Relaxed structures: GaN

In GaN, one Ga atom in 16 was replaced by Co, Cu or Sb. All runs used one cell of 32 atoms, in which the atoms and the lattice relaxed.

GaN (F-43m), relaxed in WC (SIESTA):
{"group": "F-43m", "cell": {"a": 4.52}, "sites": [["Ga", "4a", 0, 0, 0], ["N", "4d", 0.25, 0.25, 0.75]]}

Co substituting for Ga in GaN (F-43m), 1 in 16, spin-polarized, relaxed in r2SCAN (our DFT code):
{"group": "I-43m", "cell": {"a": 8.993}, "sites": [["Co", "2a", 0, 0, 0], ["Ga", "6b", 0, 0, 0.5], ["Ga", "24g", 0.0003, 0.2497, 0.7503], ["N", "8c", 0.1249, 0.1249, 0.1249], ["N", "24g", 0.1249, 0.375, 0.375]]}

Co substituting for Ga in GaN (F-43m), 1 in 16, spin-polarized, relaxed in PBEsol (our DFT code):
{"group": "I-43m", "cell": {"a": 8.99}, "sites": [["Co", "2a", 0, 0, 0], ["Ga", "6b", 0, 0, 0.5], ["Ga", "24g", 0.0004, 0.2495, 0.7505], ["N", "8c", 0.1243, 0.1243, 0.1243], ["N", "24g", 0.1248, 0.3749, 0.3749]]}

Cu substituting for Ga in GaN (F-43m), 1 in 16, spin-polarized, relaxed in r2SCAN (our DFT code):
{"group": "I-43m", "cell": {"a": 8.996}, "sites": [["Cu", "2a", 0, 0, 0], ["Ga", "6b", 0, 0, 0.5], ["Ga", "24g", 0.0006, 0.2496, 0.7504], ["N", "8c", 0.1271, 0.1271, 0.1271], ["N", "24g", 0.1248, 0.375, 0.375]]}

Cu substituting for Ga in GaN (F-43m), 1 in 16, spin-polarized, relaxed in PBEsol (our DFT code):
{"group": "I-43m", "cell": {"a": 8.994}, "sites": [["Cu", "2a", 0, 0, 0], ["Ga", "6b", 0, 0, 0.5], ["Ga", "24g", 0.0005, 0.2495, 0.7505], ["N", "8c", 0.1266, 0.1266, 0.1266], ["N", "24g", 0.1248, 0.375, 0.375]]}

Sb substituting for Ga in GaN (F-43m), 1 in 16, relaxed in r2SCAN (our DFT code):
{"group": "I-43m", "cell": {"a": 9.103}, "sites": [["Ga", "6b", 0, 0, 0.5], ["Ga", "24g", 0, 0.2541, 0.7459], ["N", "8c", 0.1401, 0.1401, 0.1401], ["N", "24g", 0.1228, 0.1228, 0.6255], ["Sb", "2a", 0, 0, 0]]}

Sb substituting for Ga in GaN (F-43m), 1 in 16, relaxed in PBEsol (our DFT code):
{"group": "I-43m", "cell": {"a": 9.101}, "sites": [["Ga", "6b", 0, 0, 0.5], ["Ga", "24g", 0.0003, 0.254, 0.746], ["N", "8c", 0.1397, 0.1397, 0.1397], ["N", "24g", 0.1229, 0.1229, 0.6254], ["Sb", "2a", 0, 0, 0]]}

Sb substituting for Ga in GaN (F-43m), 1 in 16, relaxed in WC (SIESTA):
{"group": "I-43m", "cell": {"a": 9.155}, "sites": [["Ga", "6b", 0, 0, 0.5], ["Ga", "24g", 0.0002, 0.2544, 0.7456], ["N", "8c", 0.1415, 0.1415, 0.1415], ["N", "24g", 0.1226, 0.1226, 0.6255], ["Sb", "2a", 0, 0, 0]]}
